Relaxed structures: LaYSb2

Films of LaYSb2 with (11-20) faces were cut to different thicknesses. Each has the bulk's composition, and bare surfaces. Indices refer to the conventional cell of the ordered crystal (R-3m). On the cubic axes of the simpler crystal in which Y and La aren't told apart, (11-20) is of the type {110}. The in-plane lattice was held at the bulk's, and all atoms relaxed.

The (11-20) surface of LaYSb2 (R-3m), 4.5 Å film, relaxed in PBE (VASP):
8
Lattice="7.7918 0.0003 0 -2.6148 7.3674 0 0 0 15.2568" pbc="T T F"
Sb 1.348 1.705 6.384
Sb 3.829 5.662 6.384
La -1.307 3.684 6.655
Y 3.896 0 7.027
Y 2.588 3.684 8.229
La 0 0 8.601
Sb 5.137 1.979 8.873
Sb 0.04 5.389 8.873

The (11-20) surface of LaYSb2 (R-3m), 6.8 Å film, relaxed in PBE (VASP):
12
Lattice="7.7918 0.0003 0 -2.6148 7.3674 0 0 0 17.5136" pbc="T T F"
Sb 1.434 1.845 6.401
Sb 3.743 5.522 6.401
La -1.307 3.684 6.51
Y 3.896 0 6.815
La 0 0 8.757
Sb 5.181 1.927 8.757
Y 2.588 3.684 8.757
Sb -0.004 5.44 8.757
Y 3.896 0 10.698
La -1.307 3.684 11.004
Sb 1.434 1.845 11.112
Sb 3.743 5.522 11.112

The (11-20) surface of LaYSb2 (R-3m), 9.0 Å film, relaxed in PBE (VASP):
16
Lattice="7.7918 0.0003 0 -2.6148 7.3674 0 0 0 19.7705" pbc="T T F"
Sb 1.439 1.844 6.386
Sb 3.738 5.524 6.386
La -1.307 3.684 6.632
Y 3.896 0 6.865
La 0 0 8.577
Y 2.588 3.684 8.606
Sb 5.143 1.877 8.817
Sb 0.034 5.491 8.817
Sb 1.341 1.807 10.954
Sb 3.836 5.561 10.954
Y 3.896 0 11.165
La -1.307 3.684 11.193
Y 2.588 3.684 12.906
La 0 0 13.139
Sb 5.045 1.84 13.384
Sb 0.132 5.528 13.384
